Relaxed structures: SiGe2N4

One point defect at a time was put into SiGe2N4: N vacancy (site 2 of 4); Si-on-Ge antisite (site 2 of 2); Si vacancy. The perfect cell has 28 atoms. Its lattice was held, and the atoms relaxed.

A neutral N vacancy (site 2 of 4) in SiGe2N4 (P21/m), 28-atom cell, relaxed in PBEsol (GPAW):
27
Lattice="0 0 6.0706 3.9011 -6.885 0 7.9439 0.0032 0" pbc="T T T"
Si 5.665 -1.646 0.716
N 9.39 -6.785 0.787
N 5.431 -4.846 0.754
Ge 3.723 -4.106 0.762
N 4.043 -2.28 0.78
N 8.973 -2.24 0.805
Ge 2.538 -1.166 0.768
Ge 9.251 -5.677 2.276
Si 6.225 -5.282 2.276
N 2.843 -4.642 2.276
N 7.783 -4.539 2.276
Ge 7.817 -2.628 2.276
N 2.549 -0.115 2.276
N 8.973 -2.24 3.748
N 9.39 -6.785 3.766
N 5.431 -4.846 3.798
Ge 3.723 -4.106 3.791
N 4.043 -2.28 3.773
Si 5.665 -1.646 3.837
Ge 2.538 -1.166 3.785
Ge 9.32 -5.761 5.312
Si 6.253 -5.276 5.312
N 2.808 -4.577 5.312
N 7.863 -4.631 5.312
Ge 8.175 -2.797 5.312
N 6.45 -2.091 5.312
N 2.553 -0.126 5.312

A neutral Si-on-Ge antisite (site 2 of 2) in SiGe2N4 (P21/m), 28-atom cell, relaxed in PBEsol (GPAW):
28
Lattice="0 0 6.0706 3.9011 -6.885 0 7.9439 0.0032 0" pbc="T T T"
N 9.38 -6.77 0.759
N 5.419 -4.809 0.759
Ge 3.705 -4.055 0.759
N 3.937 -2.208 0.759
N 9.058 -2.201 0.759
Si 5.586 -1.621 0.759
Si 2.535 -1.154 0.759
N 2.513 -0.153 2.207
Ge 9.306 -5.736 2.275
Si 6.231 -5.287 2.261
N 2.822 -4.596 2.278
N 7.84 -4.613 2.267
Ge 8.138 -2.78 2.264
N 6.401 -2.077 2.267
N 9.35 -6.776 3.794
N 5.432 -4.883 3.794
Ge 3.732 -4.103 3.794
N 4.016 -2.277 3.794
N 8.998 -2.232 3.794
Si 5.622 -1.628 3.794
Ge 2.556 -1.143 3.794
Ge 9.306 -5.736 5.314
Si 6.231 -5.287 5.327
N 2.822 -4.596 5.311
N 7.84 -4.613 5.321
Ge 8.138 -2.78 5.324
N 6.401 -2.077 5.321
N 2.513 -0.153 5.381

A neutral Si vacancy in SiGe2N4 (P21/m), 28-atom cell, spin-polarized, relaxed in PBEsol (GPAW):
27
Lattice="0 0 6.0706 3.9011 -6.885 0 7.9439 0.0032 0" pbc="T T T"
N 9.119 -6.783 0.759
N 5.458 -4.847 0.759
Ge 3.754 -4.124 0.759
N 4.023 -2.293 0.759
N 9.012 -2.231 0.759
Ge 2.584 -1.131 0.759
Ge 9.3 -5.748 2.251
Si 6.249 -5.256 2.276
N 2.87 -4.673 2.274
N 7.848 -4.593 2.285
Ge 8.109 -2.76 2.275
N 2.498 -0.105 2.282
N 6.442 -2.018 2.38
N 9.277 -6.741 3.794
N 5.451 -4.827 3.794
Ge 3.729 -4.126 3.794
N 3.993 -2.287 3.794
N 9.065 -2.309 3.794
Si 5.585 -1.576 3.794
Ge 2.536 -1.137 3.794
N 6.442 -2.018 5.208
Ge 9.3 -5.748 5.337
Si 6.249 -5.256 5.313
N 2.87 -4.673 5.315
N 7.848 -4.593 5.304
Ge 8.109 -2.76 5.313
N 2.498 -0.105 5.306
